Relaxed structures: In7AlP7As

Biaxial strain was applied to In7AlP7As in the (001) plane. Positive strain is tensile. Indices refer to the conventional cell of the ordered crystal (Pm). The atoms and the rest of the lattice relaxed, so that the only stress is the imposed one.

In7AlP7As (Pm), +0.5% biaxial strain in the (001) plane, relaxed in r2SCAN (VASP):
{"group": "Pm", "cell": {"a": 7.23, "b": 4.174, "c": 13.742, "beta": 100.1}, "sites": [["Al", "1a", 0.9992, 0, 0.0006], ["As", "1a", 0.1881, 0, 0.5642], ["In", "1a", 0.2493, 0, 0.7576], ["In", "1a", 0.5056, 0, 0.498], ["In", "1a", 0.7511, 0, 0.2462], ["In", "1b", 0.2462, 0.5, 0.245], ["In", "1b", 0.5009, 0.5, 0.0017], ["In", "1b", 0.7546, 0.5, 0.7553], ["In", "1b", 0.9929, 0.5, 0.4974], ["P", "1a", 0.4371, 0, 0.308], ["P", "1a", 0.7019, 0, 0.0579], ["P", "1a", 0.9401, 0, 0.8244], ["P", "1b", 0.1694, 0.5, 0.0543], ["P", "1b", 0.4391, 0.5, 0.8144], ["P", "1b", 0.6887, 0.5, 0.5652], ["P", "1b", 0.9359, 0.5, 0.3098]]}

In7AlP7As (Pm), +0.5% biaxial strain in the (001) plane, relaxed in PBEsol (VASP):
{"group": "Pm", "cell": {"a": 7.201, "b": 4.16, "c": 13.685, "beta": 100.13}, "sites": [["Al", "1a", 0.9997, 0, 0.0009], ["As", "1a", 0.1882, 0, 0.5642], ["In", "1a", 0.2492, 0, 0.7578], ["In", "1a", 0.5059, 0, 0.4979], ["In", "1a", 0.751, 0, 0.2462], ["In", "1b", 0.2465, 0.5, 0.2452], ["In", "1b", 0.5009, 0.5, 0.0019], ["In", "1b", 0.7546, 0.5, 0.7552], ["In", "1b", 0.9925, 0.5, 0.4972], ["P", "1a", 0.4371, 0, 0.308], ["P", "1a", 0.7011, 0, 0.0579], ["P", "1a", 0.9397, 0, 0.824], ["P", "1b", 0.1702, 0.5, 0.0544], ["P", "1b", 0.4392, 0.5, 0.8144], ["P", "1b", 0.6885, 0.5, 0.5652], ["P", "1b", 0.9358, 0.5, 0.3096]]}

In7AlP7As (Pm), +1% biaxial strain in the (001) plane, relaxed in r2SCAN (VASP):
{"group": "Pm", "cell": {"a": 7.266, "b": 4.195, "c": 13.708, "beta": 100.17}, "sites": [["Al", "1a", 0.9991, 0, 0.0007], ["As", "1a", 0.188, 0, 0.5638], ["In", "1a", 0.2495, 0, 0.7579], ["In", "1a", 0.5057, 0, 0.4983], ["In", "1a", 0.7513, 0, 0.2466], ["In", "1b", 0.2463, 0.5, 0.2454], ["In", "1b", 0.5011, 0.5, 0.0021], ["In", "1b", 0.7546, 0.5, 0.7556], ["In", "1b", 0.993, 0.5, 0.4978], ["P", "1a", 0.437, 0, 0.3077], ["P", "1a", 0.7018, 0, 0.0576], ["P", "1a", 0.94, 0, 0.824], ["P", "1b", 0.1693, 0.5, 0.054], ["P", "1b", 0.4389, 0.5, 0.8141], ["P", "1b", 0.6885, 0.5, 0.5649], ["P", "1b", 0.9357, 0.5, 0.3096]]}

In7AlP7As (Pm), +1% biaxial strain in the (001) plane, relaxed in PBEsol (VASP):
{"group": "Pm", "cell": {"a": 7.236, "b": 4.181, "c": 13.649, "beta": 100.2}, "sites": [["Al", "1a", 0.9996, 0, 0.0011], ["As", "1a", 0.1882, 0, 0.5638], ["In", "1a", 0.2495, 0, 0.7581], ["In", "1a", 0.5061, 0, 0.4982], ["In", "1a", 0.7511, 0, 0.2466], ["In", "1b", 0.2465, 0.5, 0.2455], ["In", "1b", 0.501, 0.5, 0.0022], ["In", "1b", 0.7546, 0.5, 0.7555], ["In", "1b", 0.9926, 0.5, 0.4976], ["P", "1a", 0.437, 0, 0.3077], ["P", "1a", 0.7009, 0, 0.0576], ["P", "1a", 0.9397, 0, 0.8236], ["P", "1b", 0.1701, 0.5, 0.0542], ["P", "1b", 0.439, 0.5, 0.8141], ["P", "1b", 0.6884, 0.5, 0.5649], ["P", "1b", 0.9356, 0.5, 0.3094]]}

In7AlP7As (Pm), +1.5% biaxial strain in the (001) plane, relaxed in r2SCAN (VASP):
{"group": "Pm", "cell": {"a": 7.302, "b": 4.215, "c": 13.673, "beta": 100.25}, "sites": [["Al", "1a", 0.999, 0, 0.0008], ["As", "1a", 0.1879, 0, 0.5635], ["In", "1a", 0.2498, 0, 0.7581], ["In", "1a", 0.5058, 0, 0.4986], ["In", "1a", 0.7515, 0, 0.2469], ["In", "1b", 0.2463, 0.5, 0.2457], ["In", "1b", 0.5012, 0.5, 0.0024], ["In", "1b", 0.7546, 0.5, 0.7559], ["In", "1b", 0.9931, 0.5, 0.4982], ["P", "1a", 0.437, 0, 0.3074], ["P", "1a", 0.7017, 0, 0.0573], ["P", "1a", 0.94, 0, 0.8237], ["P", "1b", 0.1692, 0.5, 0.0538], ["P", "1b", 0.4388, 0.5, 0.8138], ["P", "1b", 0.6884, 0.5, 0.5646], ["P", "1b", 0.9356, 0.5, 0.3094]]}

In7AlP7As (Pm), +1.5% biaxial strain in the (001) plane, relaxed in PBEsol (VASP):
{"group": "Pm", "cell": {"a": 7.272, "b": 4.201, "c": 13.612, "beta": 100.28}, "sites": [["Al", "1a", 0.9996, 0, 0.0012], ["As", "1a", 0.188, 0, 0.5634], ["In", "1a", 0.2497, 0, 0.7583], ["In", "1a", 0.5062, 0, 0.4985], ["In", "1a", 0.7513, 0, 0.2469], ["In", "1b", 0.2466, 0.5, 0.2459], ["In", "1b", 0.5012, 0.5, 0.0025], ["In", "1b", 0.7545, 0.5, 0.7559], ["In", "1b", 0.9928, 0.5, 0.498], ["P", "1a", 0.437, 0, 0.3074], ["P", "1a", 0.7008, 0, 0.0573], ["P", "1a", 0.9397, 0, 0.8233], ["P", "1b", 0.1701, 0.5, 0.0539], ["P", "1b", 0.4388, 0.5, 0.8138], ["P", "1b", 0.6883, 0.5, 0.5646], ["P", "1b", 0.9355, 0.5, 0.3091]]}

In7AlP7As (Pm), +1.5% biaxial strain in the (001) plane, other dimensions held, relaxed in r2SCAN (VASP):
{"group": "Pm", "cell": {"a": 7.302, "b": 4.215, "c": 13.784, "beta": 100.17}, "sites": [["Al", "1a", 0.9989, 0, 0.0005], ["As", "1a", 0.1879, 0, 0.5638], ["In", "1a", 0.2496, 0, 0.7578], ["In", "1a", 0.5057, 0, 0.4983], ["In", "1a", 0.7514, 0, 0.2466], ["In", "1b", 0.2463, 0.5, 0.2454], ["In", "1b", 0.5012, 0.5, 0.0018], ["In", "1b", 0.7545, 0.5, 0.7556], ["In", "1b", 0.993, 0.5, 0.4977], ["P", "1a", 0.4371, 0, 0.3078], ["P", "1a", 0.7018, 0, 0.0577], ["P", "1a", 0.9401, 0, 0.824], ["P", "1b", 0.1695, 0.5, 0.0542], ["P", "1b", 0.4389, 0.5, 0.8141], ["P", "1b", 0.6886, 0.5, 0.5649], ["P", "1b", 0.9357, 0.5, 0.3097]]}

In7AlP7As (Pm), +1.5% biaxial strain in the (001) plane, other dimensions held, relaxed in PBEsol (VASP):
{"group": "Pm", "cell": {"a": 7.272, "b": 4.201, "c": 13.73, "beta": 100.2}, "sites": [["Al", "1a", 0.9994, 0, 0.0009], ["As", "1a", 0.188, 0, 0.5638], ["In", "1a", 0.2495, 0, 0.7579], ["In", "1a", 0.5061, 0, 0.4982], ["In", "1a", 0.7511, 0, 0.2466], ["In", "1b", 0.2465, 0.5, 0.2455], ["In", "1b", 0.5011, 0.5, 0.002], ["In", "1b", 0.7544, 0.5, 0.7555], ["In", "1b", 0.9927, 0.5, 0.4976], ["P", "1a", 0.4371, 0, 0.3078], ["P", "1a", 0.7009, 0, 0.0577], ["P", "1a", 0.9398, 0, 0.8237], ["P", "1b", 0.1703, 0.5, 0.0543], ["P", "1b", 0.4389, 0.5, 0.8141], ["P", "1b", 0.6885, 0.5, 0.5649], ["P", "1b", 0.9357, 0.5, 0.3095]]}
